Relaxed structures: LiCoPO4

Films of LiCoPO4 with (100) faces were cut to different thicknesses. Each has the bulk's composition, and bare surfaces. The in-plane lattice was held at the bulk's, and all atoms relaxed.

LiCoPO4 (I-4), spin-polarized, relaxed in PBEsol (VASP):
{"group": "I-4", "cell": {"a": 4.75, "c": 7.322}, "sites": [["Co", "2a", 0, 0, 0], ["Li", "2b", 0, 0, 0.5], ["O", "8g", 0.1873, 0.6939, 0.8698], ["P", "2d", 0, 0.5, 0.75]]}

The (100) surface of LiCoPO4 (I-4), 4.8 Å film, spin-polarized, relaxed in PBEsol (VASP):
14
Lattice="7.3211 0 0 0 4.7502 0 0 0 17.2169" pbc="T T F"
O 5.657 1.418 6.729
O 4.473 3.902 6.823
Li 7.174 2.454 7.152
P 5.402 0.136 7.551
Co 4.25 2.386 7.917
O 6.741 4.156 7.889
O 1.079 1.689 8.354
O 4.739 0.686 8.863
O 3.08 2.969 9.328
Co 0.589 4.74 9.3
P 1.742 2.239 9.666
Li 3.513 4.672 10.065
O 0.812 3.223 10.393
O 1.997 0.957 10.488

The (100) surface of LiCoPO4 (I-4), 7.1 Å film, spin-polarized, relaxed in PBEsol (VASP):
21
Lattice="7.3211 0 0 0 4.7502 0 0 0 19.5923" pbc="T T F"
O 4.606 3.973 6.563
O 5.992 1.387 6.667
P 5.428 0.196 7.436
Li 7.267 2.427 7.535
Co 4.149 2.507 7.6
O 6.513 4.093 8.184
O 4.491 0.87 8.513
O 2.734 3.22 8.824
O 0.979 1.451 8.927
Co 0.032 0 9.796
Li 3.451 0 9.796
P 1.88 2.375 9.796
O 0.979 3.299 10.665
O 2.734 1.53 10.768
O 4.491 3.881 11.079
O 6.513 0.657 11.408
Co 4.149 2.243 11.992
Li 7.267 2.323 12.057
P 5.428 4.554 12.156
O 5.992 3.364 12.925
O 4.606 0.777 13.029

The (100) surface of LiCoPO4 (I-4), 9.5 Å film, spin-polarized, relaxed in PBEsol (VASP):
28
Lattice="7.3211 0 0 0 4.7502 0 0 0 21.9677" pbc="T T F"
O 4.597 3.954 6.553
O 5.899 1.414 6.687
P 5.391 0.179 7.442
Li 7.231 2.445 7.488
Co 4.177 2.47 7.607
O 6.531 4.114 8.147
O 4.467 0.811 8.547
O 0.97 1.529 8.858
O 2.85 3.208 8.882
Co 0.019 0.086 9.754
P 1.878 2.399 9.768
Li 3.592 4.689 9.953
O 1.001 3.379 10.602
O 2.644 1.484 10.762
O 6.305 0.891 11.206
O 4.661 3.746 11.366
Li 7.253 2.437 12.015
Co 3.679 2.289 12.213
P 5.539 4.726 12.199
O 4.631 0.846 13.11
O 6.51 3.917 13.085
O 0.807 1.565 13.421
O 2.871 3.011 13.82
Co 0.517 4.655 14.361
P 1.73 2.197 14.526
Li 3.571 4.68 14.479
O 2.238 0.961 15.281
O 0.937 3.172 15.414

The (100) surface of LiCoPO4 (I-4), 11.9 Å film, spin-polarized, relaxed in PBEsol (VASP):
35
Lattice="7.3211 0 0 0 4.7502 0 0 0 24.3431" pbc="T T F"
O 4.581 3.974 6.563
O 5.892 1.427 6.682
P 5.387 0.196 7.444
Li 7.226 2.456 7.481
Co 4.17 2.488 7.613
O 6.526 4.126 8.144
O 4.473 0.834 8.555
O 0.966 1.527 8.84
O 2.826 3.22 8.881
Co 0.035 0.075 9.75
P 1.86 2.398 9.761
Li 3.56 4.708 9.927
O 0.981 3.359 10.612
O 2.626 1.484 10.758
O 6.414 0.885 11.249
O 4.646 3.816 11.304
P 5.535 0 12.172
Li 0.088 2.375 12.172
Co 3.651 2.375 12.172
O 4.646 0.934 13.039
O 6.414 3.865 13.094
O 2.626 3.266 13.585
O 0.981 1.391 13.731
Li 3.56 0.042 14.416
P 1.86 2.353 14.582
Co 0.035 4.675 14.594
O 2.826 1.53 15.462
O 0.966 3.224 15.503
O 4.473 3.916 15.788
O 6.526 0.625 16.199
Co 4.17 2.263 16.73
Li 7.226 2.294 16.863
P 5.387 4.554 16.899
O 5.892 3.323 17.661
O 4.581 0.776 17.78
